Relaxed structures: GaAl5As4Sb2

One point defect at a time was put into GaAl5As4Sb2: As-on-Al antisite (site 3 of 5); Sb vacancy (next to 3 Al and 1 Ga); Ga-on-Sb antisite (next to 3 Al and 1 Ga). The perfect cell has 24 atoms. Its lattice was held, and the atoms relaxed.

GaAl5As4Sb2 (P1), relaxed in PBEsol (VASP):
24
Lattice="-2.3864 -4.1307 6.7404 -2.3864 4.1307 6.7404 -8.3401 2.0653 -6.7361" pbc="T T T"
Al -6.101 2.065 -3.438
Ga -9.484 -0.001 -3.25
Ga -9.484 4.129 -3.25
As -7.15 0 -2.481
Al -10.627 2.066 -0.089
Al -7.153 0 0.03
Al -7.153 4.131 0.03
Al -3.7 2.066 0.074
As -8.329 2.066 0.809
As -4.818 0.001 0.858
Al -4.644 0 3.315
Al -8.488 2.065 3.303
Sb -5.991 -2.065 4.189
As -2.328 -0.001 4.195
Sb -5.991 2.065 4.189
As -9.537 0 4.259
Al -13.014 2.066 6.651
Al -6.087 2.066 6.814
As -10.716 2.066 7.549
Sb -3.571 -2.065 7.612
As -7.204 0.001 7.599
Sb -3.571 2.066 7.612
Al -7.031 0 10.056
As -4.714 -0.001 10.935

A neutral As-on-Al antisite (site 3 of 5) in GaAl5As4Sb2 (P1), 24-atom cell, relaxed in PBEsol (VASP):
24
Lattice="-2.3864 -4.1307 6.7404 -2.3864 4.1307 6.7404 -8.3401 2.0653 -6.7361" pbc="T T T"
Al -6.102 2.07 -3.435
Ga -9.505 -0.001 -3.268
Ga -9.483 4.129 -3.252
Al -10.629 2.082 -0.084
As -7.165 0.004 0.034
Al -3.674 2.079 0.069
As -4.722 0.006 0.899
As -8.371 2.173 0.853
Al -4.631 0 3.349
Al -8.488 2.06 3.308
As -9.545 4.131 4.15
Sb -5.993 -2.068 4.187
As -2.314 0.001 4.208
Sb -5.997 2.067 4.182
As -9.537 0 4.258
Al -13.03 2.051 6.644
Al -9.519 -0.001 6.762
Al -6.099 2.053 6.801
Sb -3.548 -2.062 7.611
As -7.198 -0.007 7.599
As -10.765 1.958 7.586
Sb -3.598 2.065 7.601
Al -7.03 -0.001 10.055
As -4.715 -0.003 10.931

A neutral Sb vacancy (next to 3 Al and 1 Ga) in GaAl5As4Sb2 (P1), 24-atom cell, relaxed in PBEsol (VASP):
23
Lattice="-2.3864 -4.1307 6.7404 -2.3864 4.1307 6.7404 -8.3401 2.0653 -6.7361" pbc="T T T"
Al -6.123 2.033 -3.452
Ga -9.494 4.128 -3.261
Al -7.174 -0.019 -0.104
Al -10.537 2.093 -0.133
Al -3.715 2.061 0.092
As -8.238 2.086 0.847
As -4.799 -0.017 0.896
Al -4.748 0.086 3.369
Al -8.465 2.098 3.386
Al -4.712 4.046 3.382
As -9.757 4.134 4.072
Sb -6.011 -2.075 4.195
As -9.533 -0.007 4.24
As -2.378 0.023 4.153
Sb -5.998 2.078 4.526
Al -12.995 1.997 6.579
Al -9.444 0.023 6.75
Al -5.682 2.095 7.246
As -10.713 2.041 7.521
Sb -3.545 -2.073 7.581
As -7.108 0.029 7.666
Ga -3.829 2.073 9.75
As -4.749 -0.017 10.875

A neutral Ga-on-Sb antisite (next to 3 Al and 1 Ga) in GaAl5As4Sb2 (P1), 24-atom cell, relaxed in PBEsol (VASP):
24
Lattice="-2.3864 -4.1307 6.7404 -2.3864 4.1307 6.7404 -8.3401 2.0653 -6.7361" pbc="T T T"
Al -6.087 2.065 -3.433
Ga -9.469 0.004 -3.345
Ga -9.483 4.129 -3.278
As -7.161 0.007 -2.489
Al -10.625 2.203 -0.07
Al -10.594 6.055 -0.069
Al -7.163 0.014 0.022
Al -7.141 4.122 0.029
Al -3.696 2.057 0.08
As -8.336 2.076 0.821
As -4.833 0.004 0.855
Al -4.659 0.021 3.311
Al -8.486 2.07 3.318
Sb -5.975 -2.066 4.192
As -2.331 0.012 4.18
Sb -6.001 2.065 4.243
As -9.54 -0.003 4.255
Al -6.043 2.059 6.894
Sb -3.538 -2.074 7.573
As -7.206 -0.016 7.602
As -10.69 2.063 7.551
Ga -3.691 2.08 7.614
Al -7.04 -0.022 10.058
As -4.709 -0.009 10.919
